Relaxed structures: WSiC2

The amount of Ga in WSiC2 was varied, by putting it in place of one Si atom in cells of 32 and 16 atoms. In each cell the atoms and the lattice relaxed.

Ga substituting for Si in WSiC2 (P63mc), 12.5% Ga, relaxed in PBE (VASP):
{"group": "P3m1", "cell": {"a": 6.268, "c": 11.254}, "sites": [["C", "1a", 0, 0, 0.7372], ["C", "1b", "1/3", "2/3", 0.2564], ["C", "1c", "2/3", "1/3", 0.4927], ["C", "1c", "2/3", "1/3", 0.9932], ["C", "3d", 0.1669, 0.3337, 0.4878], ["C", "3d", 0.175, 0.35, 0.997], ["C", "3d", 0.3445, 0.1723, 0.2676], ["C", "3d", 0.5036, 0.0072, 0.7696], ["Ga", "1a", 0, 0, 0.9424], ["Si", "1b", "1/3", "2/3", 0.4344], ["Si", "3d", 0.3363, 0.1681, 0.4408], ["Si", "3d", 0.5002, 0.0004, 0.9431], ["W", "1c", "2/3", "1/3", 0.18], ["W", "1c", "2/3", "1/3", 0.6819], ["W", "3d", 0.1588, 0.3177, 0.1805], ["W", "3d", 0.1764, 0.3527, 0.6769]]}

Ga substituting for Si in WSiC2 (P63mc), 25% Ga, relaxed in PBE (VASP) (doubtful):
16
Lattice="1.5764 0 2.7304 -3.1528 0 0 0 -22.5214 0" pbc="T T T"
C 0 -22.398 0
W 0 -18.91 0
C 0 -16.757 0
W 0 -13.373 0
C 0 -11.433 0
W 0 -7.59 0
C 0 -5.46 0
W 0 -1.997 0
Si -1.576 -16.246 0.91
C -1.576 -14.254 0.91
Si -1.576 -4.906 0.91
C -1.576 -2.945 0.91
Si 0 -21.834 1.82
C 0 -19.87 1.82
Ga 0 -10.629 1.82
C 0 -8.505 1.82
